Relaxed structures: HfPt6Ag

The Ag and Hf atoms of HfPt6Ag were arranged in different patterns on the sites that they share. All patterns used one cell of 24 atoms with 6 of these sites, and the atoms and the lattice relaxed.

HfPt6Ag (Cmmm), P4/mmm order, relaxed in r2SCAN (VASP):
{"group": "Cmmm", "cell": {"a": 5.639, "b": 5.655, "c": 7.959}, "sites": [["Ag", "2d", 0, 0, 0.5], ["Hf", "2a", 0, 0, 0], ["Pt", "2b", 0, 0.5, 0], ["Pt", "2c", 0, 0.5, 0.5], ["Pt", "8m", 0.25, 0.25, 0.2461]]}

HfPt6Ag (Cmmm), P4/mmm order, relaxed in PBEsol (VASP):
{"group": "Cmmm", "cell": {"a": 5.595, "b": 5.611, "c": 7.907}, "sites": [["Ag", "2d", 0, 0, 0.5], ["Hf", "2a", 0, 0, 0], ["Pt", "2b", 0, 0.5, 0], ["Pt", "2c", 0, 0.5, 0.5], ["Pt", "8m", 0.25, 0.25, 0.247]]}

HfPt6Ag (Cmmm), Cmmm order, relaxed in PBEsol (VASP):
{"group": "Cmmm", "cell": {"a": 5.605, "b": 16.8, "c": 7.918}, "sites": [["Ag", "2a", 0, 0, 0], ["Ag", "4j", 0, 0.3329, 0.5], ["Hf", "2d", 0, 0, 0.5], ["Hf", "4i", 0, 0.3313, 0], ["Pt", "2b", 0, 0.5, 0], ["Pt", "2c", 0, 0.5, 0.5], ["Pt", "4i", 0, 0.1675, 0], ["Pt", "4j", 0, 0.1644, 0.5], ["Pt", "8m", 0.25, 0.25, 0.2471], ["Pt", "16r", 0.2497, 0.0832, 0.2498]]}

HfPt6Ag (Amm2), relaxed in PBEsol (VASP):
{"group": "Amm2", "cell": {"a": 7.904, "b": 5.605, "c": 16.819}, "sites": [["Ag", "2a", 0, 0, 0.9996], ["Ag", "2b", 0.5, 0, 0.3348], ["Ag", "2b", 0.5, 0, 0.9989], ["Hf", "2a", 0, 0, 0.3353], ["Hf", "2a", 0, 0, 0.6672], ["Hf", "2b", 0.5, 0, 0.6641], ["Pt", "2a", 0, 0, 0.1693], ["Pt", "2a", 0, 0, 0.5004], ["Pt", "2a", 0, 0, 0.8318], ["Pt", "2b", 0.5, 0, 0.1662], ["Pt", "2b", 0.5, 0, 0.5006], ["Pt", "2b", 0.5, 0, 0.8315], ["Pt", "8f", 0.2476, 0.2494, 0.4163], ["Pt", "8f", 0.2496, 0.2495, 0.7496], ["Pt", "8f", 0.2497, 0.2488, 0.5843]]}
